Trigonal KMgLuH6 from first principles

The starting structure is that of Ba2MgH6 (P-3m1), with Ba replaced by equal parts of K and Lu in one ordered arrangement.

Structure relaxed by PBEsol in our DFT code. Also run on that structure: optB86b-vdW (VASP). Relaxed separately: the machine-learned potential SevenNet-0 and r2SCAN (our DFT code).

Computing times, on virtual CPUs of a shared Intel Xeon (Granite Rapids) server
Method | k-points | One run
PBEsol (our DFT code) | 6×6×7 | 14 s on 1 CPU
optB86b-vdW (VASP) | 6×6×7 | not given
r2SCAN (our DFT code) | 6×6×7 | 38 s on 1 CPU
SevenNet-0 | n/a | under 1 s on 1 CPU
One run is the wall time to compute the 9-atom cell from scratch, at fixed geometry with those k-points, plus any analysis of its bands, orbitals and charges, which differs between methods.

A machine-learned potential finds that this structure, once disturbed, distorts and gains at least 95 meV per atom. In PBEsol, the conduction edge lies off the points of symmetry and was only roughly located, which at times puts the electron mass 10% or more off.

data_KMgLuH6
_symmetry_space_group_name_H-M 'P3m1'
_symmetry_Int_Tables_number 156
_cell_length_a 5.269
_cell_length_b 5.269
_cell_length_c 3.741
_cell_angle_alpha 90
_cell_angle_beta 90
_cell_angle_gamma 120
loop_
_atom_site_label
_atom_site_fract_x
_atom_site_fract_y
_atom_site_fract_z
H1 0.3272 0.1636 0.7428
H2 0.2001 0.4003 0.2361
Mg1 0 0 0.066
K1 0.6667 0.3333 0.255
Lu1 0.3333 0.6667 0.7425

Mg has 6 H at 1.92 to 1.93 Å.

At 0 K, PBEsol finds it unstable, with imaginary vibration at the zone centre (down to 783i cm⁻¹).

Band gap (eV): PBEsol gives 1.23, r2SCAN gives 1.87, optB86b-vdW gives 1.57
Formation energy (eV/atom): PBEsol gives −0.245, SevenNet-0 gives −0.252, r2SCAN gives −0.272
Volume per atom (Å³): PBEsol gives 9.99, SevenNet-0 gives 10.64, r2SCAN gives 10.28
Harmonic-mean electron mass (m_e): PBEsol gives 0.459, r2SCAN gives 0.498, optB86b-vdW gives 0.480
Harmonic-mean hole mass (m_e): PBEsol gives 0.34, r2SCAN gives 0.40, optB86b-vdW gives 0.38
Highest TO phonon at Γ (cm⁻¹): PBEsol gives 1379, SevenNet-0 gives 1560

In PBEsol the gap is indirect; the valence edge is mainly H s; the conduction edge is mainly Lu d and Lu s.